Computed properties of TiRhSn (P63/mmc)

This crystal was derived from TiRhGe (P63/mmc) by replacing Ge by Sn.

Method
We optimised the atoms and lattice with plane-wave r2SCAN in our DFT code, keeping the symmetry. For comparison we relaxed it with the hybrid HSE06 (our DFT code).

Computing times, on virtual CPUs of a shared AMD EPYC server
Method | k-points | One run
r2SCAN (our DFT code) | 9×9×7 | 29 s on 1 CPU
r2SCAN+D3(BJ) (our DFT code) | 9×9×7 | 16 s on 1 CPU
OFR2 (VASP) | 9×9×7 | not given
HSE06 (our DFT code) | 7×7×6 | 28 s on 4 CPUs
One run is the wall time to compute the 6-atom cell from scratch, at fixed geometry with those k-points, plus any analysis of its bands, orbitals and charges, which differs between methods.

The plasma energy is the unscreened one, from the bands' slopes on the Fermi surface, which was sampled on a fine grid of its own, and not on the k-mesh. It is not the plasmon's energy, which is shifted by transitions between bands. Among metals that have been measured, Drude fits to optical data mostly come within 10% of such values for simple and noble metals. They are up to about 40% lower for transition metals and their compounds, and lower still for strongly correlated ones. The mean over directions is a root mean square, and can be far from the value in any one direction: here the values in the basal plane and along c differ by a factor of up to 2.1. The resistivity is only the part that phonons cause in a perfect, ordered crystal, by the Boltzmann equation with harmonic phonons and no thermal expansion. In tests, half of 74 compounds measured 1.1 to 2 times r2SCAN's value, or 1.2 to 2.1 times PBEsol's, in part from their defects. A quarter measured more, carbides often several times as much, and a few about a third less than was computed. The mean over directions is the inverse of the mean conductivity, and is near a polycrystal's value. HSE06 tends to make a metal's bands too wide and its moments too large, so a GGA is often nearer to measurement.

Structure
The crystal is hexagonal (P63/mmc). Its primitive cell in extended XYZ format, in Å:
6
Lattice="4.5725 0 0 -2.2862 3.9599 0 0 0 5.5493" pbc="T T T"
Ti 0 0 0
Ti 0 0 2.775
Sn 0 2.64 4.162
Sn 2.286 1.32 1.387
Rh 0 2.64 1.387
Rh 2.286 1.32 4.162

Properties
Property | Method and value
Formation energy (eV/atom) | r2SCAN gives −0.630, HSE06 gives −0.749
Volume per atom (Å³) | r2SCAN gives 16.75, HSE06 gives 16.53
Resistivity from phonons at 300 K (mean over directions), in μΩ cm | r2SCAN gives 24.0
Drude plasma energy (mean over directions), in eV | r2SCAN gives 5.17

It has no band gap in r2SCAN, and the states at the Fermi level are mainly Ti d and Rh d. It has none in HSE06 either. Local-orbital PBEsol in the program CP2K disagrees on the formation energy, giving −0.428 eV/atom.

Stability
At 0 K, r2SCAN finds no imaginary vibration in a supercell of 192 atoms.